Relaxed structures: CdSbS2Br

The amount of Si in CdSbS2Br was varied, by putting it in place of one Sb atom in cells of 30 and 20 atoms. In each cell the atoms and the lattice relaxed.

CdSbS2Br (C2/m), relaxed in PBEsol:
{"group": "C2/m", "cell": {"a": 12.843, "b": 3.923, "c": 9.484, "beta": 91.41}, "sites": [["Br", "4i", 0.1377, 0.5, 0.9248], ["Cd", "2a", 0, 0, 0], ["Cd", "2c", 0, 0, 0.5], ["S", "4i", 0.085, 0, 0.2588], ["S", "4i", 0.1469, 0.5, 0.5534], ["Sb", "4i", 0.2182, 0.5, 0.3097]]}

Si substituting for Sb in CdSbS2Br (C2/m), 16.7% Si, spin-polarized, relaxed in PBEsol:
30
Lattice="6.4112 -5.8123 -0.0031 -6.4112 -5.8123 0.0031 0.2728 0 -9.5231" pbc="T T T"
Cd 0.237 -7.724 -9.508
Cd 6.665 -5.812 -9.516
Cd 0.237 -3.901 -9.508
Br -1.552 -9.666 -8.816
Br -1.553 -5.812 -8.763
Br -1.552 -1.959 -8.816
S 1.282 -7.736 -7.031
S -5.156 -5.812 -7.03
S 1.282 -3.889 -7.031
Sb -3.424 -7.745 -6.56
Sb 2.982 -5.812 -6.567
Sb -3.424 -3.879 -6.56
S -1.659 -5.812 -5.344
S -1.714 -9.672 -5.24
S -1.714 -1.953 -5.24
Cd 0.196 -7.827 -4.7
Cd -6.254 -5.812 -4.685
Cd 0.196 -3.798 -4.7
S 2.066 -9.747 -4.222
S 2.033 -5.812 -4.229
S 2.066 -1.878 -4.222
Si -2.367 -5.812 -3.281
Sb 3.665 -7.796 -2.957
Sb 3.665 -3.829 -2.957
S -1.127 -7.535 -2.491
S -1.127 -4.09 -2.491
S 5.363 -5.812 -2.444
Br 1.702 -9.65 -0.759
Br 1.702 -1.975 -0.759
Br 1.784 -5.812 -0.704

Si substituting for Sb in CdSbS2Br (C2/m), 25% Si, spin-polarized, relaxed in PBEsol:
20
Lattice="6.405 1.9257 -0.0134 -0.0061 7.7225 -0.0054 -0.289 3.8549 9.5263" pbc="T T T"
Cd 6.367 1.951 0.025
Br 4.553 7.704 0.611
Br 4.587 3.857 0.836
S 0.986 3.869 2.478
S 0.982 7.707 2.524
Sb 2.683 9.666 2.934
Sb 2.71 5.784 2.975
S 4.472 7.718 4.171
S 4.421 3.854 4.296
Cd -0.075 3.833 4.835
Cd -0.104 7.755 4.87
S 1.797 5.824 5.324
S 1.779 9.631 5.293
Si 3.785 7.694 6.245
Sb 3.315 3.872 6.541
S 4.992 5.983 7.035
S 4.962 9.431 7.037
Br 1.341 9.652 8.686
Br 1.481 5.778 8.857
Cd 6.068 9.607 9.505
